Relaxed structures: La2CoNiN

In La2CoNiN, a fraction x of the La atoms was replaced by Ce. Every composition used one cell of 10 atoms with 4 of these sites, and the atoms and the lattice relaxed.

La2CoNiN (P4/mmm), relaxed in PBEsol:
{"group": "P4/mmm", "cell": {"a": 5.117, "c": 3.508}, "sites": [["Co", "1a", 0, 0, 0], ["La", "2e", 0, 0.5, 0.5], ["N", "1b", 0, 0, 0.5], ["Ni", "1c", 0.5, 0.5, 0]]}

La3CeCo2Ni2N2 (Fmmm), spin-polarized, unstable to distortion according to a learned potential, relaxed in r2SCAN (doubtful):
{"group": "Fmmm", "cell": {"a": 7.217, "b": 10.108, "c": 10.329}, "sites": [["Ce", "4a", 0, 0, 0], ["Co", "8e", 0.25, 0.25, 0], ["La", "4b", 0, 0, 0.5], ["La", "8c", 0, 0.25, 0.25], ["N", "8h", 0, 0.2418, 0], ["Ni", "8d", 0.25, 0, 0.25]]}

LaCeCoNiN (Imma), spin-polarized, relaxed in r2SCAN (doubtful):
{"group": "Imma", "cell": {"a": 7.153, "b": 7.199, "c": 7.167}, "sites": [["Ce", "4d", 0.25, 0.25, 0.75], ["Co", "4a", 0, 0, 0], ["La", "4c", 0.25, 0.25, 0.25], ["N", "4e", 0, 0.25, 0.9855], ["Ni", "4b", 0, 0, 0.5]]}
